Hexagonal Ag3Zn3In from first principles

The starting structure is a calculated one from the Alexandria database (agm005911043).

How was it computed?
We optimised the atoms and lattice with plane-wave r2SCAN in our DFT code, keeping the symmetry. For comparison we relaxed it with PBEsol (our DFT code) and the machine-learned potential MACE-MPA-0.

Computing times, on virtual CPUs of a shared AMD EPYC server
Method | k-points | One run
r2SCAN (our DFT code) | 5×5×7 | 58 s on 1 CPU
r2SCAN (VASP) | 5×5×7 | not given
PBEsol (our DFT code) | 5×5×7 | 32 s on 1 CPU
r2SCAN (our DFT code, second run) | 5×5×7 | 37 s on 1 CPU
HSE06 (our DFT code) | 5×5×7 | 37 s on 12 CPUs
HSE12s (our DFT code) | 5×5×7 | 54 s on 12 CPUs
MACE-MPA-0 | n/a | under 1 s on 1 CPU
One run is the wall time to compute the 14-atom cell from scratch, at fixed geometry with those k-points, plus any analysis of its bands, orbitals and charges, which differs between methods.

The density of states is a broadened average over interpolated bands, and can be 20% or more from the value at the Fermi level itself.

Where are the atoms?
The crystal is hexagonal (P63/m). Its primitive cell in extended XYZ format, in Å:
14
Lattice="7.5834 0 0 -3.7917 6.5674 0 0 0 4.6765" pbc="T T T"
Zn -2.262 6.3 3.507
Zn 6.054 0.267 1.169
Zn 4.325 5.109 1.169
Zn -0.533 1.458 3.507
Zn 2.795 5.377 3.507
Zn 0.996 1.191 1.169
Ag 4.817 3.584 3.507
Ag -1.026 2.983 1.169
Ag 1.721 4.187 1.169
Ag 2.071 2.38 3.507
Ag 4.487 0.603 3.507
Ag -0.695 5.964 1.169
In 0 4.378 3.507
In 3.792 2.189 1.169

What does the calculation predict?
Property | r2SCAN | PBEsol | MACE-MPA-0
Formation energy (eV/atom) | −0.020 | −0.044 | −0.026
Volume per atom (Å³) | 16.64 | 16.22 | 17.25
Bulk modulus (GPa) | n/a | 100 | 75
Density of states within 0.4 eV of E_F (states/eV per atom) | 0.23 | 0.24 | n/a
Highest phonon at Γ (cm⁻¹) | n/a | 174 | 153

It has no band gap in r2SCAN. It has none in HSE06 or HSE12s either.

What is known of its stability?
At 0 K, PBEsol finds no imaginary vibration at the zone centre.